Relaxed structures: TiSi

One point defect at a time was put into strained TiSi: Si vacancy; Ti vacancy; Si-on-Ti antisite. The perfect cell has 32 atoms. Its lattice was held, and the atoms relaxed.

TiSi (Cmmm), under +0.8% of biaxial strain in the (010) plane, relaxed in PBEsol (Quantum ESPRESSO):
{"group": "Cmmm", "cell": {"a": 3.66, "b": 4.063, "c": 3.816}, "sites": [["Si", "2c", 0, 0.5, 0.5], ["Ti", "2a", 0, 0, 0]]}

A neutral Si vacancy in TiSi (Cmmm), under +0.8% of biaxial strain in the (010) plane, 32-atom cell, relaxed in PBEsol (Quantum ESPRESSO):
{"group": "Fmmm", "cell": {"a": 8.126, "b": 14.639, "c": 15.264}, "sites": [["Si", "4a", 0, 0, 0], ["Si", "8c", 0, 0.25, 0.25], ["Si", "8h", 0, 0.2486, 0], ["Si", "8i", 0, 0, 0.253], ["Si", "16k", 0.25, 0.1237, 0.25], ["Si", "16o", 0.2497, 0.1262, 0.5], ["Ti", "16j", 0.25, 0.25, 0.1269], ["Ti", "16m", 0, 0.1245, 0.1254], ["Ti", "16m", 0, 0.1264, 0.3786], ["Ti", "16n", 0.2494, 0, 0.1215]]}

A neutral Ti vacancy in TiSi (Cmmm), under +0.8% of biaxial strain in the (010) plane, 32-atom cell, relaxed in PBEsol (Quantum ESPRESSO):
{"group": "Fmmm", "cell": {"a": 8.126, "b": 14.639, "c": 15.264}, "sites": [["Si", "16j", 0.25, 0.25, 0.1235], ["Si", "16m", 0, 0.1227, 0.3746], ["Si", "16m", 0, 0.1252, 0.1236], ["Si", "16n", 0.2456, 0, 0.3746], ["Ti", "4a", 0, 0, 0], ["Ti", "8c", 0, 0.25, 0.25], ["Ti", "8h", 0, 0.245, 0], ["Ti", "8i", 0, 0, 0.244], ["Ti", "16k", 0.25, 0.125, 0.25], ["Ti", "16o", 0.2322, 0.1212, 0.5]]}

A neutral Si-on-Ti antisite in TiSi (Cmmm), under +0.8% of biaxial strain in the (010) plane, 32-atom cell, relaxed in PBEsol (Quantum ESPRESSO):
{"group": "Fmmm", "cell": {"a": 8.126, "b": 14.639, "c": 15.264}, "sites": [["Si", "4b", 0, 0, 0.5], ["Si", "16j", 0.25, 0.25, 0.1231], ["Si", "16m", 0, 0.1235, 0.1245], ["Si", "16m", 0, 0.1268, 0.3727], ["Si", "16n", 0.2414, 0, 0.1275], ["Ti", "4a", 0, 0, 0], ["Ti", "8c", 0, 0.25, 0.25], ["Ti", "8h", 0, 0.2384, 0], ["Ti", "8i", 0, 0, 0.2469], ["Ti", "16k", 0.25, 0.1244, 0.25], ["Ti", "16o", 0.2253, 0.1179, 0.5]]}
